Computed properties of HfSnVS6 (P312)

HfSnVS6 was built from HfZrVS6 (P312; itself made from HfS2 by substitution) by replacing Zr by Sn.

How was it computed?
Structure relaxed by r2SCAN+D3(BJ) in the program VASP. Also run on that structure: the hybrid sX-LDA (VASP). Relaxed separately: rev-vdW-DF2 (VASP).

Computing times, on virtual CPUs of a shared Intel Xeon server
Method | k-points | One run
r2SCAN+D3(BJ) (VASP) | 6×6×6 | not given
r2SCAN+D3(BJ) (GPAW) | 6×6×6 | 3.1 min on 8 CPUs
rev-vdW-DF2 (VASP) | 6×6×6 | not given
r2SCAN+rVV10 (VASP) | 6×6×6 | not given
sX-LDA (VASP) | 3×3×3 | not given
PBEsol+DMFT (w2dynamics) | 6×6×6 | not given
One run is the wall time to compute the 9-atom cell from scratch, at fixed geometry with those k-points, plus any analysis of its bands, orbitals and charges, which differs between methods. DMFT's k-points and times are for primitive cells, which can have fewer atoms, and one run covers its bands and all the iterations of its loop.

r2SCAN+D3(BJ) tends to overstate a metal's moments. The formation energy's elemental references include the S8 molecule. sX-LDA is the LDA with full exact exchange under Thomas-Fermi (exponential) screening. This is VASP's form of it, with one range for all crystals, so its errors needn't be those of other published forms. The density of states is a broadened average over interpolated bands, and can be 20% or more from the value at the Fermi level itself. The spins were started parallel, and another order may lie lower.

Where are the atoms?
{"space_group": "P312 (No. 149)", "abc_angstrom": [6.163, 6.163, 5.756], "angles": [90, 90, 120], "sites": [["S", "6l", 0.35, 0.0199, 0.2461], ["V", "1e", 0.6667, 0.3333, 0], ["Sn", "1c", 0.3333, 0.6667, 0], ["Hf", "1a", 0, 0, 0]]}

What does the calculation predict?
Method | Formation energy (eV/atom) | Spin moment per atom (μB) | Volume per atom (Å³) | Density of states at E_F (states/eV per atom)
r2SCAN+D3(BJ) | −1.092 | 0.11 | 21.04 | 0.33
sX-LDA | n/a | 0.20 | n/a | n/a
rev-vdW-DF2 | −0.992 | 0.10 | 20.86 | 0.42

It has no band gap in r2SCAN+D3(BJ), and the states at the Fermi level are mainly V d and S p. The hybrid HSE06+D3(BJ) in the program VASP has no result, as it failed a test of convergence. Dynamical mean-field theory (PBEsol+DMFT in w2dynamics; U = 4.9 eV and J = 0.64 eV on V d; a static U of 3 eV on S p) describes the paramagnet at 600 K. Such results depend on U and J, and some true Mott insulators stay metals. The paramagnet is a Fermi liquid. It has a mass enhancement of 1.7 and unscreened d moments of up to 0.8 μB.